Relaxed structures: Cs2RbGaF6

Films of Cs2RbGaF6 with (110) faces were cut to different thicknesses. Each has the bulk's composition, and bare surfaces. Indices refer to the conventional cell of the ordered crystal (Fm-3m). The in-plane lattice was held at the bulk's, and all atoms relaxed.

Cs2RbGaF6 (Fm-3m), relaxed in HSE06:
{"group": "Fm-3m", "cell": {"a": 9.237}, "sites": [["Cs", "8c", 0.25, 0.25, 0.25], ["F", "24e", 0, 0, 0.2934], ["Ga", "4b", 0, 0, 0.5], ["Rb", "4a", 0, 0, 0]]}

The (110) surface of Cs2RbGaF6 (Fm-3m), 6.5 Å film, relaxed in HSE06:
20
Lattice="6.5317 0 0 0 9.2373 0 0 0 18.9289" pbc="T T F"
F 1.857 0 6.908
F 4.674 0 6.908
Rb 3.266 4.619 7.572
Cs 0 2.021 7.9
Cs 0 7.217 7.9
Ga 3.266 0 8.128
F 3.266 1.937 8.159
F 3.266 7.301 8.159
F 1.321 4.619 9.36
F 5.211 4.619 9.36
F 1.945 0 9.569
F 4.587 0 9.569
F 0 2.682 10.769
Ga 0 4.619 10.801
F 0 6.555 10.769
Cs 3.266 2.598 11.029
Cs 3.266 6.639 11.029
Rb 0 0 11.356
F 1.409 4.619 12.02
F 5.123 4.619 12.02

The (110) surface of Cs2RbGaF6 (Fm-3m), 6.5 Å film, relaxed in PBEsol:
20
Lattice="6.4532 0 0 0 9.1263 0 0 0 18.9289" pbc="T T F"
F 1.811 0 6.908
F 4.642 0 6.908
Rb 3.227 4.563 7.558
Cs 0 1.986 7.953
Cs 0 7.14 7.953
Ga 3.227 0 8.125
F 3.227 1.941 8.157
F 3.227 7.185 8.157
F 1.324 4.563 9.354
F 5.129 4.563 9.354
F 1.903 0 9.575
F 4.551 0 9.575
F 0 2.622 10.772
Ga 0 4.563 10.804
F 0 6.504 10.772
Cs 3.227 2.577 10.976
Cs 3.227 6.549 10.976
Rb 0 0 11.371
F 1.416 4.563 12.021
F 5.037 4.563 12.021

The (110) surface of Cs2RbGaF6 (Fm-3m), 6.5 Å film, relaxed in r2SCAN:
20
Lattice="6.4701 0 0 0 9.1501 0 0 0 18.9289" pbc="T T F"
F 1.833 0 6.888
F 4.638 0 6.888
Rb 3.235 4.575 7.555
Cs 0 2.009 7.929
Cs 0 7.141 7.929
Ga 3.235 0 8.108
F 3.235 1.931 8.144
F 3.235 7.219 8.144
F 1.322 4.575 9.383
F 5.148 4.575 9.383
F 1.913 0 9.546
F 4.557 0 9.546
F 0 2.644 10.784
Ga 0 4.575 10.821
F 0 6.506 10.784
Cs 3.235 2.566 11
Cs 3.235 6.584 11
Rb 0 0 11.374
F 1.403 4.575 12.041
F 5.068 4.575 12.041

The (110) surface of Cs2RbGaF6 (Fm-3m), 9.7 Å film, relaxed in HSE06:
30
Lattice="6.5317 0 0 0 9.2373 0 0 0 22.1555" pbc="T T F"
F 1.843 0 6.64
F 4.689 0 6.64
Ga 3.266 0 7.841
Cs 0 1.988 7.798
Cs 0 7.249 7.798
F 3.266 1.938 7.934
Rb 3.266 4.619 7.854
F 3.266 7.299 7.934
F 1.929 0 9.251
F 4.602 0 9.251
F 1.345 4.619 9.704
F 5.186 4.619 9.704
Rb 0 0 11.078
Cs 3.266 2.269 11.078
F 0 2.719 11.078
Ga 0 4.619 11.078
F 0 6.518 11.078
Cs 3.266 6.968 11.078
F 1.345 4.619 12.452
F 5.186 4.619 12.452
F 1.929 0 12.905
F 4.602 0 12.905
F 3.266 1.938 14.222
F 3.266 7.299 14.222
Ga 3.266 0 14.315
Rb 3.266 4.619 14.301
Cs 0 1.988 14.358
Cs 0 7.249 14.358
F 1.843 0 15.515
F 4.689 0 15.515

The (110) surface of Cs2RbGaF6 (Fm-3m), 9.7 Å film, relaxed in PBEsol:
30
Lattice="6.4532 0 0 0 9.1263 0 0 0 22.1555" pbc="T T F"
F 1.791 0 6.677
F 4.662 0 6.677
Ga 3.227 0 7.87
Cs 0 1.96 7.886
Rb 3.227 4.563 7.856
Cs 0 7.166 7.886
F 3.227 1.939 7.974
F 3.227 7.187 7.974
F 1.893 0 9.292
F 4.56 0 9.292
F 1.348 4.563 9.701
F 5.105 4.563 9.701
Rb 0 0 11.078
Cs 3.227 2.249 11.078
F 0 2.66 11.078
Ga 0 4.563 11.078
F 0 6.466 11.078
Cs 3.227 6.878 11.078
F 1.348 4.563 12.455
F 5.105 4.563 12.455
F 1.893 0 12.863
F 4.56 0 12.863
F 3.227 1.939 14.181
F 3.227 7.187 14.181
Ga 3.227 0 14.285
Cs 0 1.96 14.269
Rb 3.227 4.563 14.3
Cs 0 7.166 14.269
F 1.791 0 15.478
F 4.662 0 15.478

The (110) surface of Cs2RbGaF6 (Fm-3m), 9.7 Å film, relaxed in r2SCAN:
30
Lattice="6.4701 0 0 0 9.1501 0 0 0 22.1555" pbc="T T F"
F 1.812 0 6.671
F 4.658 0 6.671
Rb 3.235 4.575 7.827
Ga 3.235 0 7.865
Cs 0 1.993 7.884
Cs 0 7.157 7.884
F 3.235 1.931 7.968
F 3.235 7.219 7.968
F 1.908 0 9.279
F 4.562 0 9.279
F 1.341 4.575 9.705
F 5.129 4.575 9.705
Rb 0 0 11.078
Cs 3.235 2.261 11.078
F 0 2.682 11.078
Ga 0 4.575 11.078
F 0 6.469 11.078
Cs 3.235 6.889 11.078
F 1.341 4.575 12.45
F 5.129 4.575 12.45
F 1.908 0 12.877
F 4.562 0 12.877
F 3.235 1.931 14.188
F 3.235 7.219 14.188
Ga 3.235 0 14.291
Cs 0 1.993 14.271
Rb 3.235 4.575 14.328
Cs 0 7.157 14.271
F 1.812 0 15.484
F 4.658 0 15.484

The (110) surface of Cs2RbGaF6 (Fm-3m), 12.9 Å film, relaxed in HSE06:
40
Lattice="6.5317 0 0 0 9.2373 0 0 0 25.3822" pbc="T T F"
F 1.85 0 6.724
F 4.681 0 6.724
Rb 3.266 4.619 7.663
Ga 3.266 0 7.93
Cs 0 1.993 7.852
Cs 0 7.245 7.852
F 3.266 1.936 8.015
F 3.266 7.301 8.015
F 1.933 0 9.357
F 4.598 0 9.357
F 1.335 4.619 9.481
F 5.196 4.619 9.481
F 0 2.71 10.876
Ga 0 4.619 10.86
F 0 6.527 10.876
Cs 3.266 2.293 11.027
Cs 3.266 6.944 11.027
Rb 0 0 11.255
F 1.36 4.619 12.197
F 5.172 4.619 12.197
F 1.906 0 13.185
F 4.626 0 13.185
Rb 3.266 4.619 14.127
Cs 0 2.326 14.355
Cs 0 6.912 14.355
Ga 3.266 0 14.522
F 3.266 1.908 14.506
F 3.266 7.329 14.506
F 1.93 0 15.901
F 4.601 0 15.901
F 1.332 4.619 16.025
F 5.199 4.619 16.025
F 0 2.682 17.367
F 0 6.555 17.367
Cs 3.266 2.626 17.531
Ga 0 4.619 17.452
Cs 3.266 6.611 17.531
Rb 0 0 17.719
F 1.416 4.619 18.658
F 5.116 4.619 18.658

The (110) surface of Cs2RbGaF6 (Fm-3m), 12.9 Å film, relaxed in PBEsol:
40
Lattice="6.4532 0 0 0 9.1263 0 0 0 25.3822" pbc="T T F"
F 1.803 0 6.776
F 4.65 0 6.776
Rb 3.227 4.563 7.671
Cs 0 1.962 7.944
Cs 0 7.165 7.944
Ga 3.227 0 7.98
F 3.227 1.939 8.073
F 3.227 7.188 8.073
F 1.894 0 9.415
F 4.559 0 9.415
F 1.339 4.563 9.487
F 5.114 4.563 9.487
F 0 2.651 10.889
Ga 0 4.563 10.868
F 0 6.475 10.889
Cs 3.227 2.273 11.035
Cs 3.227 6.853 11.035
Rb 0 0 11.287
F 1.362 4.563 12.207
F 5.091 4.563 12.207
F 1.865 0 13.175
F 4.589 0 13.175
Rb 3.227 4.563 14.095
Cs 0 2.29 14.347
Cs 0 6.837 14.347
Ga 3.227 0 14.514
F 3.227 1.912 14.493
F 3.227 7.214 14.493
F 1.888 0 15.895
F 4.566 0 15.895
F 1.332 4.563 15.967
F 5.121 4.563 15.967
F 0 2.624 17.309
F 0 6.502 17.309
Cs 3.227 2.602 17.438
Ga 0 4.563 17.402
Cs 3.227 6.525 17.438
Rb 0 0 17.712
F 1.423 4.563 18.606
F 5.03 4.563 18.606

The (110) surface of Cs2RbGaF6 (Fm-3m), 12.9 Å film, relaxed in r2SCAN:
40
Lattice="6.4701 0 0 0 9.1501 0 0 0 25.3822" pbc="T T F"
F 1.824 0 6.754
F 4.646 0 6.754
Rb 3.235 4.575 7.667
Cs 0 1.989 7.918
Cs 0 7.161 7.918
Ga 3.235 0 7.961
F 3.235 1.93 8.055
F 3.235 7.22 8.055
F 1.907 0 9.385
F 4.563 0 9.385
F 1.336 4.575 9.514
F 5.134 4.575 9.514
F 0 2.672 10.908
Ga 0 4.575 10.885
F 0 6.478 10.908
Cs 3.235 2.271 11.062
Cs 3.235 6.88 11.062
Rb 0 0 11.262
F 1.351 4.575 12.224
F 5.119 4.575 12.224
F 1.884 0 13.158
F 4.586 0 13.158
Rb 3.235 4.575 14.12
Cs 0 2.305 14.32
Cs 0 6.846 14.32
Ga 3.235 0 14.497
F 3.235 1.903 14.474
F 3.235 7.247 14.474
F 1.899 0 15.868
F 4.571 0 15.868
F 1.328 4.575 15.997
F 5.142 4.575 15.997
F 0 2.645 17.327
F 0 6.505 17.327
Ga 0 4.575 17.421
Cs 3.235 2.586 17.464
Cs 3.235 6.564 17.464
Rb 0 0 17.715
F 1.411 4.575 18.628
F 5.059 4.575 18.628
